Relaxed structures from a DFT study of interstitial Co in Ga2O3 (R-3c)

They can include metastable forms and reference structures, such as a clean host or a free molecule. Learned potentials proposed many of the starting structures, and made any amorphous part.

A periodic cell (CoGa32O48, charge +3), relaxed in r2SCAN:
81
Lattice="-4.9855 -8.6352 0 -9.971 0 0 -4.9855 -2.8784 -8.9624" pbc="T T T"
Ga -9.964 -8.658 -8.688
Ga -12.485 -4.313 -8.687
Ga -7.463 -4.303 -8.687
Ga -14.955 -8.637 -8.493
O -9.154 -7.073 -7.934
O -11.52 -5.808 -7.934
O -9.239 -4.393 -7.932
O -13.934 -10.058 -7.809
O -8.981 -10.075 -7.842
O -16.695 -8.81 -7.808
O -11.667 -8.733 -7.793
O -14.239 -7.041 -7.81
O -6.543 -5.74 -7.794
O -14.203 -4.454 -7.842
O -11.701 -2.797 -7.794
O -6.727 -2.743 -7.84
Ga -12.514 -7.193 -7.045
Ga -7.458 -7.241 -7.042
Ga -4.984 -2.879 -7.032
Ga -9.943 -2.842 -7.042
Ga -9.972 -5.761 -6.823
Ga -17.458 -10.086 -6.415
Ga -12.449 -10.079 -6.416
Ga -14.961 -5.745 -6.417
O -15.708 -10.239 -5.602
O -10.73 -10.223 -5.594
O -13.193 -8.49 -5.602
O -8.228 -8.479 -5.594
O -15.966 -7.184 -5.6
O -13.196 -5.908 -5.597
O -5.724 -4.186 -5.593
O -13.457 -2.866 -5.593
O -8.485 -2.89 -5.595
O -10.807 -7.106 -5.547
O -8.381 -5.813 -5.546
O -10.718 -4.358 -5.548
Ga -9.953 -8.7 -4.788
Ga -14.955 -8.637 -4.782
Ga -12.526 -4.301 -4.792
Ga -7.43 -4.273 -4.79
Co -9.969 -5.758 -4.481
Ga -12.509 -7.242 -4.172
Ga -7.413 -7.214 -4.171
Ga -4.985 -2.879 -4.179
Ga -9.986 -2.816 -4.172
O -11.455 -8.626 -3.366
O -6.483 -8.649 -3.368
O -14.216 -7.329 -3.368
O -9.221 -7.156 -3.414
O -11.557 -5.703 -3.416
O -6.744 -5.608 -3.365
O -9.13 -4.409 -3.413
O -3.973 -4.332 -3.362
O -11.711 -3.036 -3.367
O -6.747 -3.025 -3.36
O -9.21 -1.292 -3.368
O -4.233 -1.276 -3.358
Ga -4.98 -5.771 -2.545
Ga -7.491 -1.437 -2.546
Ga -2.482 -1.43 -2.546
Ga -9.97 -5.759 -2.138
Ga -9.998 -8.676 -1.916
Ga -14.955 -8.637 -1.929
Ga -12.483 -4.274 -1.92
Ga -7.429 -4.324 -1.918
O -8.24 -8.719 -1.167
O -13.397 -5.777 -1.168
O -5.702 -4.476 -1.152
O -8.274 -2.784 -1.169
O -3.246 -2.706 -1.153
O -6.007 -1.461 -1.151
O -13.214 -8.774 -1.12
O -5.738 -7.062 -1.12
O -10.96 -1.441 -1.121
O -10.702 -7.125 -1.028
O -8.422 -5.709 -1.027
O -10.787 -4.444 -1.029
Ga -4.985 -2.881 -0.468
Ga -12.479 -7.213 -0.273
Ga -7.455 -7.204 -0.273
Ga -9.978 -2.859 -0.275

A periodic cell (CoGa32O48, charge +1, atomic moments summing to 2 μB), relaxed in r2SCAN:
81
Lattice="-4.9855 -8.6352 0 -9.971 0 0 -4.9855 -2.8784 -8.9624" pbc="T T T"
Ga -9.987 -8.65 -8.676
Ga -12.484 -4.308 -8.675
Ga -7.478 -4.316 -8.675
Ga -14.967 -8.634 -8.54
O -9.193 -7.067 -7.899
O -11.512 -5.787 -7.898
O -9.243 -4.412 -7.898
O -13.973 -10.075 -7.818
O -9.005 -10.072 -7.835
O -16.711 -8.775 -7.816
O -11.709 -8.763 -7.827
O -14.217 -7.053 -7.815
O -6.515 -5.75 -7.829
O -14.207 -4.445 -7.836
O -11.724 -2.757 -7.826
O -6.736 -2.753 -7.836
Ga -12.485 -7.207 -7.008
Ga -7.475 -7.202 -7.01
Ga -9.985 -2.859 -7.009
Ga -4.997 -2.879 -7.017
Ga -9.978 -5.753 -6.708
Ga -17.467 -10.077 -6.416
Ga -12.471 -10.081 -6.416
Ga -14.965 -5.754 -6.417
O -15.725 -10.199 -5.596
O -10.745 -10.223 -5.595
O -13.236 -8.514 -5.595
O -8.244 -8.499 -5.601
O -15.942 -7.199 -5.596
O -10.956 -7.235 -5.609
O -13.221 -5.894 -5.6
O -8.214 -5.864 -5.613
O -10.775 -4.176 -5.609
O -5.734 -4.189 -5.596
O -13.467 -2.866 -5.595
O -8.478 -2.884 -5.6
Ga -9.971 -8.681 -4.778
Ga -14.968 -8.636 -4.77
Ga -12.518 -4.304 -4.777
Ga -7.453 -4.289 -4.778
Co -9.981 -5.758 -4.474
Ga -12.51 -7.226 -4.174
Ga -7.445 -7.214 -4.175
Ga -4.997 -2.879 -4.181
Ga -9.99 -2.834 -4.174
O -6.497 -8.652 -3.357
O -11.485 -8.632 -3.353
O -14.229 -7.327 -3.355
O -6.744 -5.623 -3.353
O -4.023 -4.318 -3.356
O -11.718 -3.018 -3.352
O -6.728 -3.001 -3.356
O -9.22 -1.292 -3.356
O -4.239 -1.317 -3.355
O -9.188 -7.343 -3.343
O -11.751 -5.652 -3.339
O -9.006 -4.28 -3.344
Ga -5.001 -5.763 -2.535
Ga -7.494 -1.434 -2.535
Ga -2.497 -1.441 -2.535
Ga -9.987 -5.763 -2.241
Ga -9.98 -8.655 -1.943
Ga -14.968 -8.637 -1.934
Ga -12.491 -4.315 -1.943
Ga -7.482 -4.308 -1.944
O -13.23 -8.763 -1.115
O -8.241 -8.76 -1.125
O -10.725 -7.105 -1.053
O -5.76 -7.071 -1.116
O -13.451 -5.767 -1.122
O -8.453 -5.73 -1.054
O -5.749 -4.464 -1.137
O -10.773 -4.449 -1.053
O -8.258 -2.752 -1.124
O -3.254 -2.741 -1.135
O -10.961 -1.444 -1.115
O -5.993 -1.441 -1.134
Ga -4.999 -2.883 -0.412
Ga -12.488 -7.201 -0.274
Ga -7.483 -7.209 -0.276
Ga -9.98 -2.866 -0.275

A periodic cell (CoGa32O48, charge +2, atomic moments summing to 1 μB), relaxed in r2SCAN:
81
Lattice="-4.9855 -8.6352 0 -9.971 0 0 -4.9855 -2.8784 -8.9624" pbc="T T T"
Ga -9.969 -8.658 -8.683
Ga -12.471 -4.315 -8.681
Ga -7.458 -4.308 -8.692
Ga -14.949 -8.624 -8.519
O -9.163 -7.072 -7.927
O -11.494 -5.791 -7.907
O -9.229 -4.392 -7.923
O -13.943 -10.058 -7.816
O -8.986 -10.079 -7.835
O -16.693 -8.792 -7.812
O -11.677 -8.74 -7.804
O -14.205 -7.044 -7.813
O -6.502 -5.742 -7.834
O -14.189 -4.449 -7.843
O -11.701 -2.785 -7.802
O -6.723 -2.745 -7.843
Ga -12.479 -7.187 -7.013
Ga -7.45 -7.208 -7.032
Ga -4.981 -2.884 -7.026
Ga -9.95 -2.846 -7.032
Ga -9.93 -5.755 -6.771
Ga -17.456 -10.083 -6.414
Ga -12.45 -10.077 -6.421
Ga -14.947 -5.75 -6.422
O -8.222 -5.847 -5.654
O -15.706 -10.235 -5.604
O -10.729 -10.218 -5.595
O -13.194 -8.499 -5.593
O -8.231 -8.492 -5.602
O -15.925 -7.204 -5.61
O -10.867 -7.139 -5.557
O -13.202 -5.9 -5.588
O -5.714 -4.184 -5.605
O -13.45 -2.867 -5.586
O -8.476 -2.889 -5.605
O -10.731 -4.311 -5.542
Ga -9.957 -8.684 -4.787
Ga -14.948 -8.645 -4.781
Ga -12.524 -4.306 -4.759
Ga -7.43 -4.289 -4.807
Co -9.97 -5.758 -4.481
Ga -12.511 -7.226 -4.155
Ga -7.416 -7.21 -4.203
Ga -4.992 -2.872 -4.181
Ga -9.983 -2.832 -4.175
O -11.464 -8.627 -3.357
O -6.49 -8.649 -3.375
O -14.226 -7.333 -3.356
O -9.209 -7.205 -3.419
O -6.738 -5.616 -3.373
O -9.073 -4.377 -3.404
O -4.015 -4.312 -3.351
O -11.709 -3.025 -3.359
O -6.746 -3.017 -3.369
O -9.211 -1.298 -3.366
O -4.235 -1.281 -3.358
O -11.718 -5.67 -3.307
Ga -4.993 -5.767 -2.54
Ga -7.49 -1.439 -2.541
Ga -2.484 -1.433 -2.547
Ga -10.01 -5.761 -2.191
Ga -9.99 -8.669 -1.93
Ga -14.959 -8.633 -1.935
Ga -12.491 -4.309 -1.929
Ga -7.461 -4.329 -1.948
O -8.24 -8.731 -1.16
O -8.263 -2.776 -1.157
O -13.217 -8.771 -1.118
O -5.751 -7.068 -1.118
O -13.439 -5.775 -1.127
O -8.446 -5.725 -1.054
O -5.735 -4.473 -1.149
O -3.247 -2.724 -1.149
O -5.997 -1.458 -1.146
O -10.955 -1.438 -1.126
O -10.711 -7.123 -1.039
O -10.777 -4.444 -1.034
Ga -4.991 -2.892 -0.442
Ga -12.482 -7.208 -0.269
Ga -7.469 -7.202 -0.28
Ga -9.971 -2.858 -0.278

A periodic cell (CoGa32O48, charge +2, atomic moments summing to 2.9 μB), relaxed in r2SCAN:
81
Lattice="-4.9855 -8.6352 0 -9.971 0 0 -4.9855 -2.8784 -8.9624" pbc="T T T"
Ga -9.972 -8.654 -8.69
Ga -12.478 -4.305 -8.69
Ga -7.461 -4.313 -8.689
Ga -14.953 -8.633 -8.485
O -9.171 -7.065 -7.931
O -11.51 -5.798 -7.937
O -9.237 -4.4 -7.933
O -13.952 -10.076 -7.8
O -8.988 -10.069 -7.839
O -16.704 -8.78 -7.8
O -11.684 -8.758 -7.82
O -14.208 -7.045 -7.797
O -6.513 -5.746 -7.821
O -14.194 -4.45 -7.838
O -11.712 -2.766 -7.821
O -6.727 -2.751 -7.837
Ga -12.468 -7.205 -7.014
Ga -7.47 -7.2 -7.013
Ga -9.973 -2.864 -7.015
Ga -4.984 -2.879 -7.028
Ga -9.976 -5.749 -6.797
Ga -17.459 -10.073 -6.414
Ga -12.458 -10.085 -6.415
Ga -14.95 -5.752 -6.413
O -15.711 -10.218 -5.597
O -10.735 -10.23 -5.598
O -13.208 -8.502 -5.595
O -8.236 -8.485 -5.586
O -15.951 -7.189 -5.593
O -10.878 -7.181 -5.619
O -13.195 -5.9 -5.589
O -8.29 -5.835 -5.617
O -10.754 -4.253 -5.626
O -5.717 -4.19 -5.599
O -13.46 -2.859 -5.599
O -8.477 -2.893 -5.588
Ga -9.969 -8.696 -4.79
Ga -14.956 -8.636 -4.778
Ga -12.513 -4.29 -4.798
Ga -7.428 -4.288 -4.792
Co -9.97 -5.758 -4.481
Ga -12.513 -7.228 -4.169
Ga -7.427 -7.226 -4.164
Ga -4.984 -2.881 -4.183
Ga -9.972 -2.82 -4.171
O -6.481 -8.658 -3.362
O -11.464 -8.623 -3.373
O -14.223 -7.326 -3.362
O -6.745 -5.616 -3.372
O -3.989 -4.327 -3.369
O -11.704 -3.031 -3.375
O -6.732 -3.014 -3.366
O -9.205 -1.286 -3.364
O -4.23 -1.299 -3.364
O -9.186 -7.263 -3.336
O -11.65 -5.681 -3.344
O -9.062 -4.335 -3.342
Ga -4.99 -5.764 -2.548
Ga -7.482 -1.431 -2.547
Ga -2.482 -1.444 -2.547
Ga -9.964 -5.767 -2.164
Ga -9.967 -8.652 -1.947
Ga -14.956 -8.637 -1.933
Ga -12.47 -4.316 -1.949
Ga -7.472 -4.312 -1.947
O -5.732 -4.471 -1.164
O -3.236 -2.737 -1.161
O -5.988 -1.44 -1.161
O -13.214 -8.765 -1.124
O -8.228 -8.75 -1.14
O -5.746 -7.067 -1.124
O -13.427 -5.77 -1.14
O -8.256 -2.759 -1.141
O -10.952 -1.447 -1.122
O -10.703 -7.116 -1.028
O -8.43 -5.718 -1.024
O -10.77 -4.451 -1.03
Ga -4.987 -2.883 -0.477
Ga -12.479 -7.204 -0.273
Ga -7.462 -7.211 -0.272
Ga -9.968 -2.862 -0.271

A periodic cell (CoGa32O48, charge +4, atomic moments summing to 1 μB), relaxed in r2SCAN:
81
Lattice="-4.9855 -8.6352 0 -9.971 0 0 -4.9855 -2.8784 -8.9624" pbc="T T T"
Ga -9.964 -8.66 -8.687
Ga -12.489 -4.31 -8.687
Ga -7.462 -4.301 -8.685
Ga -14.953 -8.636 -8.464
O -11.527 -5.817 -7.951
O -9.147 -7.072 -7.945
O -9.246 -4.387 -7.94
O -13.926 -10.054 -7.803
O -8.975 -10.072 -7.841
O -16.695 -8.819 -7.802
O -11.662 -8.73 -7.788
O -14.245 -7.035 -7.8
O -6.552 -5.737 -7.787
O -14.205 -4.458 -7.84
O -11.698 -2.803 -7.789
O -6.729 -2.739 -7.841
Ga -12.517 -7.194 -7.057
Ga -7.454 -7.247 -7.06
Ga -9.939 -2.834 -7.055
Ga -4.984 -2.877 -7.039
Ga -9.983 -5.762 -6.858
Ga -17.459 -10.087 -6.414
Ga -12.444 -10.08 -6.415
Ga -14.964 -5.741 -6.413
O -15.707 -10.249 -5.603
O -10.73 -10.23 -5.593
O -13.192 -8.488 -5.608
O -8.222 -8.46 -5.587
O -15.975 -7.179 -5.601
O -13.187 -5.914 -5.588
O -5.719 -4.183 -5.59
O -13.463 -2.859 -5.593
O -8.495 -2.894 -5.586
O -10.768 -7.097 -5.546
O -8.438 -5.773 -5.537
O -10.728 -4.405 -5.541
Ga -9.947 -8.716 -4.792
Ga -14.956 -8.639 -4.785
Ga -12.549 -4.293 -4.795
Ga -7.416 -4.254 -4.78
Co -9.97 -5.758 -4.481
Ga -12.525 -7.262 -4.181
Ga -7.391 -7.223 -4.166
Ga -4.984 -2.877 -4.176
Ga -9.993 -2.801 -4.169
O -6.477 -8.657 -3.368
O -11.445 -8.622 -3.375
O -14.221 -7.333 -3.371
O -9.212 -7.111 -3.42
O -11.502 -5.743 -3.425
O -6.753 -5.602 -3.373
O -9.172 -4.419 -3.415
O -3.965 -4.337 -3.361
O -11.718 -3.056 -3.375
O -6.748 -3.028 -3.354
O -9.21 -1.286 -3.369
O -4.233 -1.268 -3.358
Ga -4.976 -5.776 -2.548
Ga -7.496 -1.436 -2.547
Ga -2.482 -1.429 -2.547
Ga -9.958 -5.755 -2.104
Ga -10.002 -8.683 -1.906
Ga -14.956 -8.639 -1.922
Ga -12.486 -4.269 -1.902
Ga -7.424 -4.322 -1.904
O -8.242 -8.713 -1.172
O -13.388 -5.779 -1.175
O -5.695 -4.482 -1.161
O -8.279 -2.786 -1.173
O -3.245 -2.698 -1.159
O -6.014 -1.463 -1.158
O -13.211 -8.778 -1.12
O -5.735 -7.059 -1.121
O -10.966 -1.444 -1.121
O -10.695 -7.13 -1.021
O -8.414 -5.7 -1.01
O -10.793 -4.445 -1.017
Ga -4.987 -2.881 -0.498
Ga -12.479 -7.215 -0.276
Ga -7.452 -7.206 -0.275
Ga -9.977 -2.856 -0.275

A periodic cell (CoGa32O48, charge +5, atomic moments summing to 1.9 μB), relaxed in r2SCAN:
81
Lattice="-4.9855 -8.6352 0 -9.971 0 0 -4.9855 -2.8784 -8.9624" pbc="T T T"
Ga -9.959 -8.665 -8.684
Ga -12.489 -4.318 -8.687
Ga -7.46 -4.295 -8.692
Ga -14.958 -8.636 -8.466
O -9.135 -7.076 -7.952
O -9.244 -4.379 -7.95
O -11.52 -5.822 -7.947
O -8.976 -10.075 -7.836
O -13.921 -10.046 -7.803
O -16.695 -8.826 -7.8
O -11.656 -8.728 -7.784
O -14.25 -7.033 -7.804
O -6.553 -5.73 -7.786
O -14.202 -4.459 -7.839
O -11.702 -2.813 -7.783
O -6.729 -2.739 -7.838
Ga -7.445 -7.253 -7.067
Ga -12.526 -7.196 -7.071
Ga -9.937 -2.824 -7.073
Ga -4.983 -2.879 -7.04
Ga -9.959 -5.761 -6.876
Ga -17.46 -10.087 -6.415
Ga -12.449 -10.081 -6.417
Ga -14.955 -5.744 -6.416
O -15.706 -10.25 -5.609
O -10.739 -10.237 -5.59
O -13.184 -8.484 -5.605
O -8.234 -8.457 -5.581
O -15.974 -7.178 -5.606
O -13.169 -5.918 -5.588
O -5.709 -4.189 -5.591
O -13.461 -2.857 -5.587
O -8.507 -2.907 -5.585
O -10.75 -7.079 -5.539
O -8.426 -5.78 -5.541
O -10.719 -4.43 -5.542
Ga -9.952 -8.736 -4.792
Ga -14.957 -8.636 -4.791
Ga -12.552 -4.29 -4.787
Ga -7.404 -4.255 -4.793
Co -9.97 -5.758 -4.481
Ga -12.536 -7.261 -4.168
Ga -7.388 -7.225 -4.175
Ga -4.983 -2.88 -4.17
Ga -9.988 -2.78 -4.169
O -6.479 -8.659 -3.374
O -11.433 -8.609 -3.376
O -14.231 -7.328 -3.37
O -9.221 -7.086 -3.419
O -11.514 -5.736 -3.421
O -6.771 -5.598 -3.373
O -9.19 -4.437 -3.422
O -3.966 -4.338 -3.355
O -11.706 -3.059 -3.381
O -6.756 -3.032 -3.356
O -9.201 -1.279 -3.371
O -4.234 -1.266 -3.353
Ga -4.985 -5.772 -2.545
Ga -7.491 -1.435 -2.544
Ga -2.48 -1.428 -2.546
Ga -9.982 -5.756 -2.085
Ga -10.003 -8.694 -1.887
Ga -14.957 -8.637 -1.921
Ga -12.495 -4.263 -1.895
Ga -7.415 -4.32 -1.891
O -8.239 -8.704 -1.178
O -13.387 -5.785 -1.176
O -5.691 -4.483 -1.157
O -8.284 -2.788 -1.177
O -3.245 -2.69 -1.162
O -6.02 -1.472 -1.157
O -13.211 -8.778 -1.123
O -5.738 -7.057 -1.123
O -10.965 -1.441 -1.125
O -10.696 -7.138 -1.011
O -8.42 -5.695 -1.015
O -10.805 -4.44 -1.01
Ga -4.981 -2.882 -0.496
Ga -12.48 -7.221 -0.269
Ga -7.452 -7.198 -0.274
Ga -9.982 -2.851 -0.277

A periodic cell (CoGa32O48, charge +5, atomic moments summing to 1.9 μB), relaxed in r2SCAN:
81
Lattice="-4.9855 -8.6352 0 -9.971 0 0 -4.9855 -2.8784 -8.9624" pbc="T T T"
Ga -14.962 -5.747 -8.866
Ga -14.959 -8.637 -8.707
Ga -9.977 -8.63 -8.676
Ga -12.462 -4.303 -8.707
Ga -7.499 -4.309 -8.709
O -13.949 -10.057 -7.934
O -9 -10.094 -7.902
O -16.689 -8.744 -7.903
O -11.729 -8.74 -7.897
O -9.198 -7.051 -7.903
O -11.508 -5.751 -7.901
O -9.234 -4.471 -7.933
O -6.724 -2.757 -7.9
O -11.733 -2.723 -7.928
O -14.235 -7.113 -7.781
O -6.539 -5.696 -7.783
O -14.142 -4.434 -7.782
Ga -9.972 -2.868 -7.339
Ga -12.457 -7.183 -7.034
Ga -7.487 -7.203 -7.036
Ga -5.003 -2.862 -7.033
Ga -17.504 -10.065 -6.52
Ga -12.443 -10.028 -6.52
Ga -9.956 -5.796 -6.523
Ga -14.966 -5.751 -6.264
O -15.641 -10.194 -5.759
O -8.498 -2.944 -5.757
O -10.777 -4.126 -5.745
O -10.75 -10.211 -5.642
O -13.23 -8.541 -5.608
O -8.225 -8.51 -5.644
O -15.971 -7.196 -5.591
O -10.959 -7.168 -5.639
O -13.211 -5.902 -5.588
O -8.274 -5.867 -5.611
O -5.741 -4.16 -5.589
O -13.417 -2.853 -5.611
Ga -9.976 -8.63 -4.85
Ga -14.954 -8.598 -4.802
Ga -12.507 -4.317 -4.799
Ga -7.464 -4.339 -4.804
Co -9.98 -2.877 -4.713
Ga -12.457 -7.179 -4.214
Ga -7.483 -7.208 -4.216
Ga -5.011 -2.865 -4.215
O -9.219 -1.526 -3.55
O -9.194 -4.206 -3.544
O -11.526 -2.882 -3.55
O -6.454 -8.659 -3.382
O -11.473 -8.598 -3.412
O -14.204 -7.36 -3.382
O -9.203 -7.348 -3.409
O -11.717 -5.561 -3.375
O -6.766 -5.605 -3.382
O -3.98 -4.287 -3.38
O -6.783 -3.032 -3.379
O -4.273 -1.302 -3.41
Ga -9.983 -5.838 -2.621
Ga -4.994 -5.752 -2.588
Ga -7.412 -1.394 -2.627
Ga -2.574 -1.384 -2.621
Ga -9.982 -2.874 -2.341
Ga -9.98 -8.63 -1.993
Ga -14.988 -8.514 -1.919
Ga -12.562 -4.395 -1.914
Ga -7.372 -4.345 -1.921
O -13.24 -8.827 -1.22
O -8.218 -8.775 -1.169
O -10.734 -7.034 -1.168
O -5.787 -7.013 -1.157
O -13.481 -5.813 -1.157
O -8.515 -5.702 -1.219
O -5.685 -4.438 -1.158
O -10.74 -4.275 -1.211
O -8.387 -2.831 -1.211
O -3.19 -2.724 -1.218
O -10.813 -1.511 -1.213
O -6.002 -1.45 -1.171
Ga -12.481 -7.215 -0.366
Ga -7.503 -7.168 -0.367
Ga -4.968 -2.872 -0.367

A periodic cell (CoGa76O114, charge +3), relaxed in r2SCAN:
191
Lattice="7.4783 10.0743 4.4812 12.4638 -1.4392 -4.4812 -4.9855 11.5135 -4.4812" pbc="T T T"
O 8.241 8.498 -7.836
O 5.748 10.242 -7.841
O 8.461 11.504 -7.84
Ga 7.486 10.068 -7.006
Ga 7.468 7.203 -6.433
Ga 4.955 11.453 -6.384
Ga 9.973 11.517 -6.426
O 6.494 5.763 -5.602
O 11.447 5.754 -5.604
O 9.207 7.028 -5.601
O 4.234 7.055 -5.596
O 1.737 8.761 -5.604
O 6.714 8.773 -5.605
O 11.696 8.762 -5.605
O 3.991 10.043 -5.591
O 8.978 10.078 -5.604
O 1.743 11.382 -5.614
O 6.708 11.419 -5.634
O 11.705 11.383 -5.611
O 9.211 13.089 -5.613
O 11.484 14.395 -5.602
O 9.247 15.706 -5.591
O 9.208 4.273 -5.541
O 4.25 13.027 -5.522
O 6.533 14.436 -5.52
Ga 7.404 4.325 -4.785
Ga 12.507 4.375 -4.784
Ga 0.004 8.646 -4.786
Ga 4.982 8.616 -4.761
Ga 9.964 8.645 -4.784
Ga 2.471 12.94 -4.755
Ga 7.499 12.939 -4.752
Ga 12.454 12.955 -4.785
Ga 9.989 17.281 -4.763
Co 9.971 2.877 -4.481
Ga 12.537 1.427 -4.175
Ga 4.971 5.756 -4.179
Ga 9.941 5.823 -4.176
Ga -2.493 10.096 -4.201
Ga 2.486 10.065 -4.179
Ga 7.476 10.06 -4.183
Ga 12.447 10.068 -4.2
Ga 9.981 14.393 -4.177
Ga 12.473 18.697 -4.18
Ga 4.985 14.39 -3.984
O 8.495 0.002 -3.358
O 10.733 1.483 -3.42
O 8.38 2.915 -3.422
O 13.198 3.037 -3.357
O 10.797 4.236 -3.421
O 5.995 4.293 -3.361
O 3.238 5.621 -3.356
O 8.218 5.594 -3.357
O 13.182 5.614 -3.36
O 5.738 7.313 -3.357
O 10.732 7.331 -3.36
O 3.472 8.633 -3.351
O 8.46 8.617 -3.376
O 13.448 8.647 -3.356
O -1.5 8.667 -3.372
O 0.754 9.95 -3.361
O 5.74 9.935 -3.369
O 10.72 9.935 -3.367
O 3.236 11.636 -3.357
O 8.233 11.632 -3.369
O 13.187 11.641 -3.372
O -1.742 11.655 -3.366
O 0.972 12.959 -3.371
O 10.949 12.95 -3.361
O -1.754 14.271 -3.376
O 8.246 14.255 -3.355
O 10.729 15.963 -3.352
O 8.466 17.274 -3.369
O 13.456 17.266 -3.357
O 10.74 18.584 -3.358
O 0.748 7.328 -3.349
O 5.977 12.935 -3.331
O 3.228 14.261 -3.333
O 13.223 14.257 -3.35
O 15.726 15.926 -3.328
O 5.751 15.978 -3.331
Ga -2.462 7.255 -2.577
Ga 14.889 11.511 -2.576
Ga 4.975 2.875 -2.527
Ga 14.968 2.882 -2.53
Ga 2.49 7.202 -2.534
Ga 7.47 7.205 -2.53
Ga 12.464 7.209 -2.527
Ga -0.009 11.515 -2.543
Ga 4.975 11.483 -2.541
Ga 9.975 11.505 -2.545
Ga 7.508 15.837 -2.54
Ga 12.46 15.827 -2.535
Ga 2.47 15.854 -2.543
Ga 9.967 20.137 -2.531
Ga 9.97 2.878 -2.144
Ga 2.502 4.324 -1.951
Ga 0.003 8.648 -1.953
Ga 14.956 8.626 -1.952
Ga 12.451 12.952 -1.953
Ga 4.988 -0.004 -1.945
Ga 12.529 4.319 -1.904
Ga 7.442 4.375 -1.904
Ga 4.979 8.624 -1.937
Ga 9.966 8.636 -1.945
Ga 2.464 12.946 -1.942
Ga 7.497 12.929 -1.938
Ga -0.006 17.28 -1.935
Ga 4.995 17.3 -1.94
Ga 9.981 17.269 -1.938
O 6.535 2.873 -1.154
O 11.684 5.857 -1.154
O 4.221 12.805 -1.15
O 3.993 15.848 -1.151
O 4.238 1.577 -1.124
O 1.482 2.904 -1.119
O 4.24 4.191 -1.125
O -0.903 4.279 -1.059
O 1.743 5.886 -1.12
O 6.701 5.913 -1.11
O 16.7 5.898 -1.115
O 3.991 7.197 -1.113
O 8.986 7.19 -1.132
O 13.971 7.187 -1.125
O 1.72 8.497 -1.105
O 6.718 8.506 -1.122
O 11.709 8.493 -1.124
O 16.689 8.5 -1.122
O 4.22 10.198 -1.112
O 9.218 10.203 -1.13
O 14.236 10.218 -1.12
O 1.505 11.511 -1.112
O 6.497 11.498 -1.126
O 11.492 11.505 -1.125
O 16.623 11.594 -1.059
O 9.222 12.819 -1.113
O 14.22 12.792 -1.124
O 1.724 14.528 -1.127
O 6.743 14.523 -1.149
O 11.723 14.513 -1.105
O 8.999 15.826 -1.111
O 6.734 17.148 -1.125
O 1.737 17.152 -1.112
O 4.229 18.849 -1.113
O 6.496 20.153 -1.13
O 9.157 4.197 -1.04
Ga 4.985 14.393 -0.497
Ga 2.506 1.44 -0.302
Ga 4.968 5.768 -0.28
Ga 9.972 5.781 -0.272
Ga 17.478 10.006 -0.303
Ga 2.48 10.07 -0.296
Ga 7.484 10.065 -0.304
Ga 12.457 10.063 -0.304
Ga 9.981 14.385 -0.295
Ga 2.495 18.724 -0.295
Ga 4.973 2.887 0.297
Ga 2.496 7.208 0.304
Ga 7.472 7.205 0.304
Ga 12.475 7.201 0.297
Ga 4.986 11.49 0.271
Ga 9.987 11.505 0.281
Ga 14.912 11.454 0.306
Ga 2.471 15.845 0.27
Ga 7.5 15.844 0.273
O 5.799 13.075 1.04
O 3.436 14.348 1.04
O 5.721 15.756 1.04
O 5.732 4.453 1.112
O 3.463 5.767 1.125
O 8.459 5.771 1.125
O 5.739 7.068 1.131
O 10.735 7.072 1.112
O 3.246 8.778 1.124
O 8.238 8.765 1.12
O 13.235 8.774 1.104
O 5.971 10.081 1.131
O 10.963 10.075 1.114
O 8.254 11.359 1.109
O 13.211 11.386 1.121
O 10.716 13.082 1.126
O 3.273 11.415 1.154
O 8.421 14.399 1.155
Ga 4.992 8.636 1.945
Ga 9.976 8.646 1.936
Ga 7.514 12.897 1.905
Ga 4.984 14.392 2.145
Ga 7.486 10.067 2.528
O 6.498 8.654 3.376
O 9.217 9.959 3.356
O 6.738 11.676 3.358
